Relaxed structures: TaN

The outermost plane of Ta on both faces of a (10-10) film of TaN was replaced by Nb, Ru or W. The film has 10 atoms in its cell. They relaxed, at the in-plane lattice that an earlier step gave it.

A (10-10) film of TaN, about 8 Å thick, with Ru for the outermost Ta, relaxed in PBEsol (VASP):
10
Lattice="5.1745 0 0 0 2.8954 0 0 0 18.5829" pbc="T T F"
N 1.03 0 6.561
Ru 2.399 1.448 6.815
N 3.699 0 7.543
Ta 0.007 1.448 7.761
N 0.608 0 9.291
Ta 2.682 0 9.291
Ta 0.007 1.448 10.822
N 3.699 0 11.039
Ru 2.399 1.448 11.768
N 1.03 0 12.022
